Relaxed structures: KCdSb

Biaxial strain was applied to KCdSb in the (001) plane. Positive strain is tensile. Indices refer to the conventional cell of the ordered crystal (P4/nmm). The atoms and the rest of the lattice relaxed, so that the only stress is the imposed one.

KCdSb (P4/nmm), relaxed in PBE (Quantum ESPRESSO):
{"group": "P4/nmm", "origin": 2, "cell": {"a": 4.868, "c": 8.302}, "sites": [["Cd", "2a", 0.25, 0.75, 0], ["K", "2c", 0.25, 0.25, 0.3409], ["Sb", "2c", 0.25, 0.25, 0.7882]]}

KCdSb (P4/nmm), relaxed in LDA (SIESTA):
{"group": "P4/nmm", "origin": 2, "cell": {"a": 4.7, "c": 8.009}, "sites": [["Cd", "2a", 0.25, 0.75, 0], ["K", "2c", 0.25, 0.25, 0.3381], ["Sb", "2c", 0.25, 0.25, 0.7829]]}

KCdSb (P4/nmm), -1% biaxial strain in the (001) plane, relaxed in PBEsol (VASP):
{"group": "P4/nmm", "origin": 2, "cell": {"a": 4.728, "c": 8.257}, "sites": [["Cd", "2a", 0.25, 0.75, 0], ["K", "2c", 0.25, 0.25, 0.3416], ["Sb", "2c", 0.25, 0.25, 0.7881]]}

KCdSb (P4/nmm), -1% biaxial strain in the (001) plane, relaxed in r2SCAN (VASP):
{"group": "P4/nmm", "origin": 2, "cell": {"a": 4.774, "c": 8.362}, "sites": [["Cd", "2a", 0.25, 0.75, 0], ["K", "2c", 0.25, 0.25, 0.3437], ["Sb", "2c", 0.25, 0.25, 0.7887]]}

KCdSb (P4/nmm), -1% biaxial strain in the (001) plane, relaxed in LDA (SIESTA):
{"group": "P4/nmm", "origin": 2, "cell": {"a": 4.653, "c": 8.076}, "sites": [["Cd", "2a", 0.25, 0.75, 0], ["K", "2c", 0.25, 0.25, 0.3401], ["Sb", "2c", 0.25, 0.25, 0.7825]]}

KCdSb (P4/nmm), -2% biaxial strain in the (001) plane, relaxed in PBEsol (VASP):
{"group": "P4/nmm", "origin": 2, "cell": {"a": 4.68, "c": 8.322}, "sites": [["Cd", "2a", 0.25, 0.75, 0], ["K", "2c", 0.25, 0.25, 0.3431], ["Sb", "2c", 0.25, 0.25, 0.7877]]}

KCdSb (P4/nmm), -2% biaxial strain in the (001) plane, relaxed in r2SCAN (VASP):
{"group": "P4/nmm", "origin": 2, "cell": {"a": 4.726, "c": 8.426}, "sites": [["Cd", "2a", 0.25, 0.75, 0], ["K", "2c", 0.25, 0.25, 0.3452], ["Sb", "2c", 0.25, 0.25, 0.7883]]}

KCdSb (P4/nmm), -2% biaxial strain in the (001) plane, relaxed in LDA (SIESTA):
{"group": "P4/nmm", "origin": 2, "cell": {"a": 4.606, "c": 8.153}, "sites": [["Cd", "2a", 0.25, 0.75, 0], ["K", "2c", 0.25, 0.25, 0.3424], ["Sb", "2c", 0.25, 0.25, 0.782]]}

KCdSb (P4/nmm), -3% biaxial strain in the (001) plane, relaxed in PBEsol (VASP):
{"group": "P4/nmm", "origin": 2, "cell": {"a": 4.633, "c": 8.402}, "sites": [["Cd", "2a", 0.25, 0.75, 0], ["K", "2c", 0.25, 0.25, 0.3453], ["Sb", "2c", 0.25, 0.25, 0.787]]}

KCdSb (P4/nmm), -3% biaxial strain in the (001) plane, relaxed in PBE (Quantum ESPRESSO):
{"group": "P4/nmm", "origin": 2, "cell": {"a": 4.723, "c": 8.512}, "sites": [["Cd", "2a", 0.25, 0.75, 0], ["K", "2c", 0.25, 0.25, 0.3452], ["Sb", "2c", 0.25, 0.25, 0.7868]]}

KCdSb (P4/nmm), -3% biaxial strain in the (001) plane, relaxed in r2SCAN (VASP):
{"group": "P4/nmm", "origin": 2, "cell": {"a": 4.678, "c": 8.49}, "sites": [["Cd", "2a", 0.25, 0.75, 0], ["K", "2c", 0.25, 0.25, 0.3468], ["Sb", "2c", 0.25, 0.25, 0.7879]]}

KCdSb (P4/nmm), -3% biaxial strain in the (001) plane, relaxed in LDA (SIESTA):
{"group": "P4/nmm", "origin": 2, "cell": {"a": 4.559, "c": 8.226}, "sites": [["Cd", "2a", 0.25, 0.75, 0], ["K", "2c", 0.25, 0.25, 0.3446], ["Sb", "2c", 0.25, 0.25, 0.7816]]}

KCdSb (P4/nmm), -3% biaxial strain in the (001) plane, other dimensions held, relaxed in PBEsol (VASP):
{"group": "P4/nmm", "origin": 2, "cell": {"a": 4.633, "c": 8.193}, "sites": [["Cd", "2a", 0.25, 0.75, 0], ["K", "2c", 0.25, 0.25, 0.3461], ["Sb", "2c", 0.25, 0.25, 0.7836]]}

KCdSb (P4/nmm), -3% biaxial strain in the (001) plane, other dimensions held, relaxed in r2SCAN (VASP):
{"group": "P4/nmm", "origin": 2, "cell": {"a": 4.678, "c": 8.297}, "sites": [["Cd", "2a", 0.25, 0.75, 0], ["K", "2c", 0.25, 0.25, 0.3477], ["Sb", "2c", 0.25, 0.25, 0.7848]]}

KCdSb (P4/nmm), -3% biaxial strain in the (001) plane, other dimensions held, relaxed in LDA (SIESTA):
{"group": "P4/nmm", "origin": 2, "cell": {"a": 4.559, "c": 8.011}, "sites": [["Cd", "2a", 0.25, 0.75, 0], ["K", "2c", 0.25, 0.25, 0.3446], ["Sb", "2c", 0.25, 0.25, 0.7781]]}
